KLiHgF6 (P312)

The starting structure is a calculated one from the Alexandria database (agm005072076).

Method
r2SCAN: meta-GGA DFT (our DFT code), gave the structure
HSE06: hybrid DFT (our DFT code), relaxed for itself
PET-MAD-S 1.6: machine-learned potential, relaxed for itself

Computing times, on virtual CPUs of a shared AMD EPYC server
Method | k-points | One run
r2SCAN (our DFT code) | 7×7×6 | 47 s on 1 CPU
M11-L (VASP) | 7×7×6 | not given
TPSS (VASP) | 7×7×6 | not given
HSE06 (our DFT code) | 7×7×6 | 60 s on 6 CPUs
HSEsol (our DFT code) | 7×7×6 | 59 s on 6 CPUs
PET-MAD-S 1.6 | n/a | under 1 s on 1 CPU
One run is the wall time to compute the 9-atom cell from scratch, at fixed geometry with those k-points, plus any analysis of its bands, orbitals and charges, which differs between methods.

HSE06 tends to make a metal's bands too wide and its moments too large, so a GGA is often nearer to measurement. The density of states is a broadened average over interpolated bands, and can be 20% or more from the value at the Fermi level itself.

Structure
The crystal is trigonal (P312). Its primitive cell in POSCAR format:
KLiHgF6
1.0
5.37 0 0
-2.685 4.6506 0
0 0 5.792
Li F K Hg
1 6 1 1
Direct
0.3333 0.6667 0.5
0.0095 0.3761 0.6978
0.6239 0.6334 0.6978
0.3666 0.9905 0.6978
0.6239 0.9905 0.3022
0.3666 0.3761 0.3022
0.0095 0.6334 0.3022
0 0 0
0.6667 0.3333 0.5

Properties
Property | Method and value
Formation energy (eV/atom) | r2SCAN gives −1.911, HSE06 gives −1.688, PET-MAD-S 1.6 gives −1.964
Volume per atom (Å³) | r2SCAN gives 16.07, HSE06 gives 16.51, PET-MAD-S 1.6 gives 16.10
Bulk modulus (GPa) | PET-MAD-S 1.6 gives 30
Density of states at E_F (states/eV per atom) | r2SCAN gives 1.13, HSE06 gives 0.93

It has no band gap in r2SCAN, and the states at the Fermi level are mainly F p and Hg d. It has none in HSE06 or HSEsol either. Local-orbital LDA in the program SIESTA disagrees on the volume per atom, giving 14.78 Å³.

Stability
At 0 K, r2SCAN finds it unstable, with imaginary vibration at the zone centre (down to 151i cm⁻¹), though local-orbital LDA in the program SIESTA finds no imaginary vibration at the zone centre.